Crystal record: Ba3Zn2Pb2Si2 (Cm)

Ba3Zn2Pb2Si2 was modelled from Ba3Zn2Sn4 (C2/m) by replacing 50% of the Sn by Pb in an ordered pattern, then replacing Sn by Si.

The geometry is from r2SCAN (our DFT code, 500 eV cutoff) under symmetry constraints. Values from the hybrid HSE06 (our DFT code), PBEsol (our DFT code) and the machine-learned potential MACE-MPA-0 follow a separate relaxation.

Computing times, on virtual CPUs of a shared AMD EPYC server
Method | k-points | One run
r2SCAN (our DFT code) | 8×8×4 | 3.2 min on 1 CPU
PBEsol (our DFT code) | 8×8×4 | 2.2 min on 1 CPU
r2SCAN+SOC (our DFT code) | 8×8×4 | 3.2 min on 4 CPUs
HSE06 (our DFT code) | 8×8×4 | 91 s on 8 CPUs
MACE-MPA-0 | n/a | under 1 s on 1 CPU
One run is the wall time to compute the 9-atom cell from scratch, at fixed geometry with those k-points, plus any analysis of its bands, orbitals and charges, which differs between methods.

HSE06 tends to make a metal's bands too wide and its moments too large, so a GGA is often nearer to measurement. The density of states is a broadened average over interpolated bands, and can be 20% or more from the value at the Fermi level itself.

Property | r2SCAN | HSE06 | PBEsol | MACE-MPA-0
Formation energy (eV/atom) | −0.485 | −0.427 | −0.391 | −0.348
Volume per atom (Å³) | 30.52 | 30.59 | 29.33 | 31.14
Bulk modulus (GPa) | n/a | n/a | 42 | 36
Density of states at E_F (states/eV per atom) | 0.25 | 0.16 | 0.30 | n/a
Shear modulus (GPa) | n/a | n/a | 29 | 19
Debye temperature from elasticity (K) | n/a | n/a | 227 | 189

It has no band gap in r2SCAN. It has none in HSE06 either. N12 in the program VASP has no result, as its relaxation didn't settle in 14 steps.

At 0 K, MACE-MPA-0 finds no imaginary vibration in a supercell of 36 atoms.

Monoclinic, Cm (No. 8), with a = 12.889 Å, b = 4.553 Å, c = 9.395 Å, β = 94.9°
Zn 2a (0.6123, 0, 0.303), 2a (0.3835, 0, 0.727)
Pb 2a (0.9387, 0, 0.605), 2a (0.7067, 0, 0.048)
Si 2a (0.0649, 0, 0.379), 2a (0.2965, 0, 0.943)
Ba 2a (0.9952, 0, 0.002), 2a (0.6628, 0, 0.667), 2a (0.3393, 0, 0.325)